Computed properties of FePdGeSi (P21)

This crystal was derived from FeNiGeSi (P21; itself made from CoSi by substitution) by replacing Ni by Pd.

Method
Structure relaxed by PBE in the program VASP. Relaxed separately: the machine-learned potential PET-OMat-S.

Computing times, on virtual CPUs of a shared server
Method | k-points | One run
PBE (VASP) | 8×8×8 | 2.3 min on 6 CPUs
PET-OMat-S | n/a | under 1 s on 1 CPU
One run is the wall time to compute the 8-atom cell from scratch, at fixed geometry with those k-points, plus any analysis of its bands, orbitals and charges, which differs between methods.

The density of states is a broadened average over interpolated bands, and can be 20% or more from the value at the Fermi level itself. The orbitals' densities at the program's own Fermi level add up to more than the PBE density of states. Two such values in three are over 10% too low, and some by half. The properties listed below are for a state with no moment on Fe.

Structure
The crystal is monoclinic (P21). Its primitive cell in JSON:
{"lattice_angstrom": [[4.7374, 0.0, 0.1311], [0.0, 4.7159, 0.0], [0.1314, 0.0, 4.8081]], "species": ["Si", "Si", "Fe", "Fe", "Pd", "Pd", "Ge", "Ge"], "fractional": [[0.3646, 0.66, 0.9109], [0.6354, 0.16, 0.0891], [0.6359, 0.3618, 0.6273], [0.3641, 0.8618, 0.3727], [0.8603, 0.6249, 0.1007], [0.1397, 0.1249, 0.8993], [0.1773, 0.3534, 0.4262], [0.8227, 0.8534, 0.5738]]}

Stability
At 0 K, PET-OMat-S finds no imaginary vibration in a supercell of 64 atoms.

Properties
Formation energy (eV/atom): PBE gives −0.274, PET-OMat-S gives −0.284
Volume per atom (Å³): PBE gives 13.42, PET-OMat-S gives 13.45
Bulk modulus (GPa): PET-OMat-S gives 124
Density of states at E_F (states/eV per atom): PBE gives 0.29

It has no band gap in PBE, and the states at the Fermi level are mainly Fe d.